Relaxed structures: LaBr2

In a sheet of LaBr2, one Br atom in 24 was replaced by S, Cl or Se. All runs used one cell of 36 atoms, in which the atoms and the in-plane lattice relaxed.

A sheet of LaBr2, relaxed in r2SCAN (VASP):
36
Lattice="0 14.3202 0 -12.4017 -7.1601 0 0 0 16.8404" pbc="T T F"
Br -8.268 -4.773 6.516
Br -10.335 -1.193 6.516
Br -6.201 -1.193 6.516
Br -2.067 -1.193 6.516
Br -8.268 2.387 6.516
Br -4.134 2.387 6.516
Br 0 2.387 6.516
Br -10.335 5.967 6.516
Br -6.201 5.967 6.516
Br -2.067 5.967 6.516
Br -4.134 9.547 6.516
Br 0 9.547 6.516
La -10.335 -3.58 8.42
La -6.201 -3.58 8.42
La -8.268 0 8.42
La -4.134 0 8.42
La 0 0 8.42
La -10.335 3.58 8.42
La -6.201 3.58 8.42
La -2.067 3.58 8.42
La -8.268 7.16 8.42
La -4.134 7.16 8.42
La 0 7.16 8.42
La -2.067 10.74 8.42
Br -8.268 -4.773 10.324
Br -10.335 -1.193 10.324
Br -6.201 -1.193 10.324
Br -2.067 -1.193 10.324
Br -8.268 2.387 10.324
Br -4.134 2.387 10.324
Br 0 2.387 10.324
Br -10.335 5.967 10.324
Br -6.201 5.967 10.324
Br -2.067 5.967 10.324
Br -4.134 9.547 10.324
Br 0 9.547 10.324

A sheet of LaBr2, relaxed in PBEsol (VASP):
36
Lattice="0 14.0541 0 -12.1712 -7.027 0 0 0 16.8404" pbc="T T F"
Br -8.114 -4.685 6.529
Br -10.143 -1.171 6.529
Br -6.086 -1.171 6.529
Br -2.029 -1.171 6.529
Br -8.114 2.342 6.529
Br -4.057 2.342 6.529
Br 0 2.342 6.529
Br -10.143 5.856 6.529
Br -6.086 5.856 6.529
Br -2.029 5.856 6.529
Br -4.057 9.369 6.529
Br 0 9.369 6.529
La -10.143 -3.514 8.42
La -6.086 -3.514 8.42
La -8.114 0 8.42
La -4.057 0 8.42
La 0 0 8.42
La -10.143 3.514 8.42
La -6.086 3.514 8.42
La -2.029 3.514 8.42
La -8.114 7.027 8.42
La -4.057 7.027 8.42
La 0 7.027 8.42
La -2.029 10.541 8.42
Br -8.114 -4.685 10.311
Br -10.143 -1.171 10.311
Br -6.086 -1.171 10.311
Br -2.029 -1.171 10.311
Br -8.114 2.342 10.311
Br -4.057 2.342 10.311
Br 0 2.342 10.311
Br -10.143 5.856 10.311
Br -6.086 5.856 10.311
Br -2.029 5.856 10.311
Br -4.057 9.369 10.311
Br 0 9.369 10.311

S substituting for Br in a sheet of LaBr2, 1 in 24, relaxed in r2SCAN (VASP) (doubtful: the cells may differ in a second way, such as a distortion that only some of them made, so their differences needn't come from the stated change):
36
Lattice="0 14.3963 0 -12.4676 -7.1982 0 0 0 16.8404" pbc="T T F"
Br 0 2.399 6.407
Br -6.13 -1.139 6.539
Br -8.312 2.399 6.502
Br -6.338 6.059 6.539
Br 0 9.477 6.539
Br -4.156 9.598 6.502
Br -8.237 -4.699 6.567
Br -10.265 -1.185 6.567
Br -4.231 2.5 6.567
Br -10.439 5.883 6.567
Br -2.202 6.013 6.567
Br -2.029 13.082 6.567
La -6.135 -3.532 8.418
La -8.204 0.052 8.418
La -3.97 0.107 8.44
La -10.399 3.48 8.418
La -6.332 3.666 8.418
La 0 6.983 8.44
La -4.263 7.25 8.418
La -8.498 7.306 8.44
La -2.069 10.678 8.418
La -10.509 -3.668 8.475
La 0 0.137 8.475
La -1.959 3.53 8.475
S 0 2.399 10.021
Br -8.209 -4.679 10.303
Br -10.235 -1.17 10.303
Br -6.14 -1.146 10.311
Br -8.312 2.399 10.333
Br -4.259 2.519 10.303
Br -10.442 5.85 10.303
Br -2.233 6.028 10.303
Br -6.327 6.053 10.311
Br 0 9.489 10.311
Br -4.156 9.598 10.333
Br -2.026 13.048 10.303

S substituting for Br in a sheet of LaBr2, 1 in 24, relaxed in PBEsol (VASP):
36
Lattice="0 14.1061 0 -12.2162 -7.053 0 0 0 16.8404" pbc="T T F"
Br -5.991 -1.108 6.542
Br -8.144 2.351 6.526
Br 0 2.351 6.452
Br -6.225 5.945 6.542
Br 0 9.269 6.542
Br -4.072 9.404 6.526
Br -8.067 -4.637 6.571
Br -10.086 -1.141 6.571
Br -4.149 2.416 6.571
Br -10.198 5.778 6.571
Br -2.131 5.912 6.571
Br -2.018 12.831 6.571
La -6.04 -3.444 8.419
La -8.039 0.018 8.419
La -3.919 0.089 8.445
La -10.217 3.426 8.419
La -6.176 3.609 8.419
La 0 6.876 8.445
La -8.297 7.142 8.445
La -4.178 7.071 8.419
La -1.999 10.479 8.419
La -10.243 -3.563 8.465
La 0 0.072 8.465
La -1.973 3.49 8.465
S 0 2.351 9.972
Br -8.039 -4.617 10.3
Br -10.054 -1.127 10.3
Br -6.006 -1.117 10.311
Br -8.144 2.351 10.31
Br -4.177 2.436 10.3
Br -10.201 5.744 10.3
Br -6.21 5.936 10.311
Br -2.162 5.926 10.3
Br 0 9.287 10.311
Br -4.072 9.404 10.31
Br -2.015 12.797 10.3

Cl substituting for Br in a sheet of LaBr2, 1 in 24, relaxed in r2SCAN (VASP) (doubtful: the cells may differ in a second way, such as a distortion that only some of them made, so their differences needn't come from the stated change):
36
Lattice="0 14.3162 0 -12.3982 -7.1581 0 0 0 16.8404" pbc="T T F"
Br -8.184 -4.694 6.529
Br -10.223 -1.161 6.529
Br -6.087 -1.128 6.524
Br -8.265 2.386 6.525
Br 0 2.386 6.475
Br -4.215 2.464 6.529
Br -10.359 5.855 6.529
Br -6.312 6.03 6.524
Br -2.175 5.997 6.529
Br 0 9.414 6.524
Br -4.133 9.544 6.525
Br -2.039 13.013 6.529
La -10.377 -3.605 8.422
La -6.151 -3.489 8.427
La -8.163 -0.003 8.427
La -3.951 0.105 8.429
La 0 0.052 8.422
La -10.386 3.492 8.427
La -2.021 3.553 8.422
La -6.248 3.669 8.427
La 0 6.949 8.429
La -4.235 7.155 8.427
La -8.447 7.263 8.429
La -2.012 10.65 8.427
Cl 0 2.386 10.136
Br -8.192 -4.696 10.325
Br -10.229 -1.167 10.325
Br -6.086 -1.128 10.332
Br -8.265 2.386 10.33
Br -4.207 2.462 10.325
Br -10.361 5.863 10.325
Br -6.313 6.031 10.332
Br -2.169 5.991 10.325
Br 0 9.413 10.332
Br -4.133 9.544 10.33
Br -2.038 13.021 10.325

Cl substituting for Br in a sheet of LaBr2, 1 in 24, relaxed in PBEsol (VASP):
36
Lattice="0 14.0387 0 -12.1579 -7.0193 0 0 0 16.8404" pbc="T T F"
Br -8.102 -4.672 6.533
Br -10.123 -1.171 6.533
Br -6.081 -1.171 6.54
Br -8.105 2.34 6.543
Br -4.056 2.348 6.533
Br 0 2.34 6.491
Br -10.137 5.843 6.533
Br -6.077 5.848 6.54
Br -2.035 5.848 6.533
Br -4.053 9.359 6.543
Br 0 9.361 6.54
Br -2.021 12.862 6.533
La -10.153 -3.522 8.413
La -6.081 -3.511 8.434
La -8.108 -0.001 8.434
La -4.048 0.003 8.423
La 0 0.024 8.413
La -10.131 3.512 8.434
La -6.077 3.508 8.434
La -2.005 3.497 8.413
La -8.11 7.022 8.423
La -4.05 7.019 8.434
La 0 7.014 8.423
La -2.027 10.531 8.434
Cl 0 2.34 10.102
Br -8.122 -4.675 10.317
Br -10.136 -1.187 10.317
Br -6.073 -1.167 10.322
Br -2.014 -1.157 10.317
Br -8.105 2.34 10.327
Br -4.035 2.344 10.317
Br -2.022 5.832 10.317
Br -10.144 5.862 10.317
Br -6.085 5.853 10.322
Br -4.053 9.359 10.327
Br 0 9.352 10.322

Se substituting for Br in a sheet of LaBr2, 1 in 24, relaxed in r2SCAN (VASP) (doubtful: the cells may differ in a second way, such as a distortion that only some of them made, so their differences needn't come from the stated change):
36
Lattice="0 14.3975 0 -12.4686 -7.1988 0 0 0 16.8404" pbc="T T F"
Br -6.119 -1.133 6.528
Br -8.312 2.4 6.492
Br 0 2.4 6.459
Br -6.35 6.066 6.528
Br 0 9.465 6.528
Br -4.156 9.598 6.492
Br -8.228 -4.709 6.559
Br -10.271 -1.172 6.559
Br -4.24 2.49 6.559
Br -10.427 5.881 6.559
Br -2.198 6.027 6.559
Br -2.042 13.08 6.559
La -6.142 -3.526 8.406
La -8.203 0.043 8.406
La -3.974 0.105 8.438
La -10.408 3.483 8.406
La -6.326 3.673 8.406
La 0 6.988 8.438
La -4.266 7.242 8.406
La -8.495 7.304 8.438
La -2.06 10.682 8.406
La -10.475 -3.648 8.484
La 0 0.098 8.484
La -1.994 3.551 8.484
Se 0 2.4 10.208
Br -8.18 -4.689 10.301
Br -10.229 -1.14 10.301
Br -6.136 -1.143 10.3
Br -8.312 2.4 10.314
Br -4.289 2.51 10.301
Br -10.42 5.829 10.301
Br -6.333 6.056 10.3
Br -2.24 6.059 10.301
Br 0 9.485 10.3
Br -4.156 9.598 10.314
Br -2.049 13.028 10.301

Se substituting for Br in a sheet of LaBr2, 1 in 24, relaxed in PBEsol (VASP):
36
Lattice="0 14.1184 0 -12.2269 -7.0592 0 0 0 16.8404" pbc="T T F"
Br -5.988 -1.104 6.535
Br -8.151 2.353 6.512
Br 0 2.353 6.499
Br -6.239 5.955 6.535
Br 0 9.267 6.535
Br -4.076 9.412 6.512
Br -8.071 -4.646 6.565
Br -10.097 -1.137 6.565
Br -4.156 2.413 6.565
Br -10.201 5.783 6.565
Br -2.13 5.922 6.565
Br -2.026 12.842 6.565
La -6.041 -3.441 8.407
La -8.038 0.019 8.407
La -3.915 0.092 8.446
La -10.229 3.423 8.407
La -6.186 3.618 8.407
La 0 6.874 8.446
La -4.188 7.078 8.407
La -8.311 7.152 8.446
La -1.998 10.482 8.407
La -10.226 -3.551 8.466
La 0 0.042 8.466
La -2.001 3.508 8.466
Se 0 2.353 10.16
Br -8.028 -4.619 10.295
Br -10.052 -1.113 10.295
Br -6.01 -1.117 10.301
Br -8.151 2.353 10.297
Br -4.199 2.44 10.295
Br -10.203 5.732 10.295
Br -6.217 5.942 10.301
Br -2.175 5.946 10.295
Br 0 9.293 10.301
Br -4.076 9.412 10.297
Br -2.024 12.791 10.295
